Crystal record: In2AlP2Sb (P-3m1)

The starting structure is that of InP (Fm-3m), with 1/3 of the P replaced by Sb and 1/3 of the In replaced by Al in one ordered arrangement.

Method
Structure relaxed by r2SCAN in the program VASP. Relaxed separately: PBEsol (VASP) and the machine-learned potential PET-MAD-S 1.6.

Computing times, on virtual CPUs of a shared Intel Xeon server
Method | k-points | One run
r2SCAN (VASP) | 11×11×4 | not given
r2SCAN (GPAW) | 11×11×4 | 5.9 min on 2 CPUs
PBEsol (VASP) | 11×11×4 | not given
PET-MAD-S 1.6 | n/a | under 1 s on 1 CPU
One run is the wall time to compute the 6-atom cell from scratch, at fixed geometry with those k-points, plus any analysis of its bands, orbitals and charges, which differs between methods.

The formation energy's elemental references include orthorhombic P. The density of states is a broadened average over interpolated bands, and can be 20% or more from the value at the Fermi level itself.

Structure
The crystal is trigonal, P-3m1 (No. 164), with a = 3.820 Å, c = 10.203 Å. Its sites are Al 1a (0, 0, 0); P 2d (1/3, 2/3, 0.1337); In 2d (2/3, 1/3, 0.2884); Sb 1b (0, 0, 1/2).

Properties
Formation energy (eV/atom): r2SCAN gives −0.124, PBEsol gives −0.103, PET-MAD-S 1.6 gives −0.140
Volume per atom (Å³): r2SCAN gives 21.49, PBEsol gives 21.11, PET-MAD-S 1.6 gives 21.40
Bulk modulus (GPa): PBEsol gives 75, PET-MAD-S 1.6 gives 71
Density of states at E_F (states/eV per atom): r2SCAN gives 0.35, PBEsol gives 0.37
Shear modulus (GPa): PBEsol gives 29, PET-MAD-S 1.6 gives 25
Debye temperature from elasticity (K): PBEsol gives 272, PET-MAD-S 1.6 gives 254
Highest phonon at Γ (cm⁻¹): PBEsol gives 275, PET-MAD-S 1.6 gives 272

It has no band gap in r2SCAN.

Stability
At 0 K, PBEsol finds no imaginary vibration at the zone centre.